Crystal record: Cd2HfSnO6 (P4/m)

Cd2HfSnO6 was built from Pb2HfSnO6 (P4/m; itself made from SrHfO3 by substitution) by replacing Pb by Cd.

The geometry is from PBEsol (GPAW, 800 eV cutoff) under symmetry constraints. Single-point runs followed with the hybrid r2SCANh (VASP). Values from the machine-learned potential MACE-MPA-0 follow a separate relaxation.

Computing times, on virtual CPUs of a shared server
Method | k-points | One run
PBEsol (GPAW) | 5×5×6 | 3.4 min on 2 CPUs
mBJ (VASP) | 5×5×6 | not given
r2SCANh (VASP) | 3×3×4 | not given
MACE-MPA-0 | n/a | under 1 s on 1 CPU
One run is the wall time to compute the 10-atom cell from scratch, at fixed geometry with those k-points, plus any analysis of its bands, orbitals and charges, which differs between methods.

A machine-learned potential finds that this structure, once disturbed, distorts and gains at least 104 meV per atom. In PBEsol, the valence edge lies off the points of symmetry and was only roughly located, which at times puts the hole mass 10% or more off.

data_Cd2HfSnO6
_symmetry_space_group_name_H-M 'P4/m'
_symmetry_Int_Tables_number 83
_cell_length_a 5.574
_cell_length_b 5.574
_cell_length_c 4.018
_cell_angle_alpha 90
_cell_angle_beta 90
_cell_angle_gamma 90
loop_
_atom_site_label
_atom_site_fract_x
_atom_site_fract_y
_atom_site_fract_z
O1 0.1665 0.3296 0.5
O2 0 0 0
O3 0.5 0.5 0
Sn1 0 0 0.5
Hf1 0.5 0.5 0.5
Cd1 0 0.5 0

Band gap (eV): PBEsol gives 1.01, r2SCANh gives 2.39
Formation energy (eV/atom): PBEsol gives −1.895, MACE-MPA-0 gives −2.029
Volume per atom (Å³): PBEsol gives 12.48, MACE-MPA-0 gives 12.86
Bulk modulus (GPa): MACE-MPA-0 gives 170
Harmonic-mean electron mass (m_e): PBEsol gives 0.216
Harmonic-mean hole mass (m_e): PBEsol gives 1.66

In PBEsol the gap is indirect; the valence edge is mainly O p; the conduction edge is mainly Cd s and O s. mBJ in the program VASP disagrees on the band gap, giving 3.07 eV.

At 0 K, MACE-MPA-0 finds it unstable, with imaginary vibration at the zone centre (down to 102i cm⁻¹).